Tetragonal Mo2Co5NiAl4 from first principles

This crystal was modelled from TaCo3Al2 (P4/mmm) by replacing 16.7% of the Co by Ni in an ordered pattern, then replacing Ta by Mo.

r2SCAN: meta-GGA DFT (our DFT code), gave the structure
HSE06: hybrid DFT (our DFT code), relaxed for itself
PBEsol: plane-wave DFT (our DFT code), relaxed for itself

Computing times, on virtual CPUs of a shared AMD EPYC server
Method | k-points | One run
r2SCAN (our DFT code) | 8×8×8 | 72 s on 1 CPU
PBEsol (our DFT code) | 8×8×8 | 50 s on 1 CPU
OFR2 (VASP) | 8×8×8 | not given
r2SCAN+rVV10 (our DFT code) | 8×8×8 | 51 s on 1 CPU
HSE06 (our DFT code) | 8×8×8 | 64 s on 12 CPUs
HSE12s (our DFT code) | 8×8×8 | 66 s on 12 CPUs
One run is the wall time to compute the 12-atom cell from scratch, at fixed geometry with those k-points, plus any analysis of its bands, orbitals and charges, which differs between methods.

The properties listed below are for a state with no moment on Co or Ni. HSE06 tends to make a metal's bands too wide and its moments too large, so a GGA is often nearer to measurement. The density of states is a broadened average over interpolated bands, and can be 20% or more from the value at the Fermi level itself.

data_Mo2Co5NiAl4
_symmetry_space_group_name_H-M 'I4/mmm'
_symmetry_Int_Tables_number 139
_cell_length_a 3.866
_cell_length_b 3.866
_cell_length_c 18.906
_cell_angle_alpha 90
_cell_angle_beta 90
_cell_angle_gamma 90
loop_
_atom_site_label
_atom_site_fract_x
_atom_site_fract_y
_atom_site_fract_z
Al1 0 0.5 0.0794
Ni1 0 0 0.5
Co1 0 0 0
Co2 0 0 0.3419
Co3 0 0 0.1558
Mo1 0 0.5 0.25

At 0 K, PBEsol finds no imaginary vibration at the zone centre.

Property | r2SCAN | HSE06 | PBEsol
Formation energy (eV/atom) | −0.312 | −0.168 | −0.411
Volume per atom (Å³) | 11.77 | 11.60 | 11.71
Bulk modulus (GPa) | 220 | n/a | 218
Density of states within 0.4 eV of E_F (states/eV per atom) | 0.61 | 0.31 | 0.66
Shear modulus (GPa) | 122 | n/a | 113
Debye temperature from elasticity (K) | 580 | n/a | 559

It has no band gap in r2SCAN, and the states at the Fermi level are mainly Co d. It has none in HSE06 or HSE12s either. The force field EAM disagrees on the shear modulus, giving 34 GPa.